Computed properties of CsCd2BO3BrCl (R3)

CsCd2BO3BrCl was built from RbZn2BO3Br2 (R32) by replacing Zn by Cd, then replacing 50% of the Br by Cl in an ordered pattern, then replacing Rb by Cs.

How was it computed?
We optimised the atoms and lattice with plane-wave HSE06 in our DFT code, keeping the symmetry. For comparison we relaxed it with r2SCAN (our DFT code) and the machine-learned potential MACE-MPA-0.

Computing times, on virtual CPUs of a shared AMD EPYC server
Method | k-points | One run
HSE06 (our DFT code) | 4×4×4 | 90 s on 2 CPUs
r2SCAN (our DFT code) | 6×6×6 | 1.7 min on 1 CPU
rSCAN (VASP) | 6×6×6 | not given
Hartree-Fock (our DFT code) | 3×3×3 | 2.5 min on 1 CPU
MACE-MPA-0 | n/a | under 1 s on 1 CPU
One run is the wall time to compute the 9-atom cell from scratch, at fixed geometry with those k-points, plus any analysis of its bands, orbitals and charges, which differs between methods. Semilocal runs correct the energies, forces and stresses of HSE06 (our DFT code) and Hartree-Fock (our DFT code) for a coarse k-mesh, and a single run's time leaves them out.

The formation energy's elemental references include the Br2 molecule.

Where are the atoms?
Trigonal, R3 (No. 146, hexagonal axes), with a = 5.285 Å, c = 31.450 Å
B 3a (0, 0, 0.4984)
O 9b (0.0749, 0.4049, 0.1650)
Cd 3a (0, 0, 0.8043), 3a (0, 0, 0.1944)
Cl 3a (0, 0, 0.7256)
Br 3a (0, 0, 0.2765)
Cs 3a (0, 0, 0.0059)

What does the calculation predict?
Band gap (eV): HSE06 gives 4.14, r2SCAN gives 3.07
Formation energy (eV/atom): HSE06 gives −1.765, r2SCAN gives −1.848, MACE-MPA-0 gives −1.795
Volume per atom (Å³): HSE06 gives 28.18, r2SCAN gives 27.96, MACE-MPA-0 gives 28.91
Bulk modulus (GPa): MACE-MPA-0 gives 19
Harmonic-mean electron mass (m_e): r2SCAN gives 0.514
Harmonic-mean hole mass (m_e): r2SCAN gives 2.18

In HSE06 the gap is indirect. Hartree-Fock typically makes a semiconductor's gap 5.9 eV too wide. Hartree-Fock in our DFT code disagrees on the band gap, giving 11.06 eV.

What is known of its stability?
At 0 K, HSE06 finds no imaginary vibration at the zone centre, though PBEsol in our DFT code finds a vibration that is very soft or unstable.